Trigonal In2Au2Ag from first principles

This crystal was modelled from In2Au2Sn (P-3m1; itself made from Au3In2 by substitution) by replacing Sn by Ag.

We optimised the atoms and lattice with plane-wave r2SCAN in our DFT code, keeping the symmetry. For comparison we relaxed it with PBEsol (our DFT code).

Computing times, on virtual CPUs of a shared AMD EPYC server
Method | k-points | One run
r2SCAN (our DFT code) | 10×10×6 | 45 s on 1 CPU
PBEsol (our DFT code) | 10×10×6 | 28 s on 1 CPU
revTPSS (VASP) | 10×10×6 | not given
mBEEF (VASP) | 10×10×6 | not given
HSE06 (our DFT code) | 8×8×5 | 53 s on 4 CPUs
HISS+SOC (our DFT code) | 8×8×5 | 2.2 min on 16 CPUs
One run is the wall time to compute the 5-atom cell from scratch, at fixed geometry with those k-points, plus any analysis of its bands, orbitals and charges, which differs between methods.

The plasma energy is the unscreened one, from the bands' slopes on the Fermi surface, which was sampled on a fine grid of its own, and not on the k-mesh. It is not the plasmon's energy, which is shifted by transitions between bands. Among metals that have been measured, Drude fits to optical data mostly come within 10% of such values for simple and noble metals. They are up to about 40% lower for transition metals and their compounds, and lower still for strongly correlated ones. The mean over directions is a root mean square. Spin-orbit coupling can matter with Au: in tests on metals with 5d elements, it lowered the plasma energy by 5% typically and 17% at most. The product ρλ of resistivity and mean free path follows from the Fermi surface alone, which was sampled on a fine grid of its own, and not on the k-mesh. It assumes one mean free path λ for all electrons, and gives neither ρ nor λ by itself. The smaller it is, the less resistivity a thin film's or wire's surfaces add. As a guide to real films it is rough: among metals that have been measured, fits to resistivity against thickness match it for some, and are larger for most, at times tenfold. The mean over directions is a harmonic one. Spin-orbit coupling can matter with Au: in tests on W and Pt, it raised ρλ by 10 to 25%.

{"space_group": "P-3m1 (No. 164)", "abc_angstrom": [4.667, 4.667, 5.623], "angles": [90, 90, 120], "sites": [["In", "2d", 0.6667, 0.3333, 0.3258], ["Ag", "1a", 0, 0, 0], ["Au", "2d", 0.3333, 0.6667, 0.1843]]}

At 0 K, the machine-learned potential MACE-MPA-0 finds no imaginary vibration in a supercell of 40 atoms.

Property | r2SCAN | PBEsol
Formation energy (eV/atom) | −0.217 | −0.174
Volume per atom (Å³) | 21.21 | 20.65
Drude plasma energy (mean over directions), in eV | 6.30 | 6.24
Resistivity times mean free path, ρλ (mean over directions), in 10⁻¹⁶ Ω m² | 15.1 | 14.8

It has no band gap in r2SCAN. It has none in HSE06 or HISS+SOC either.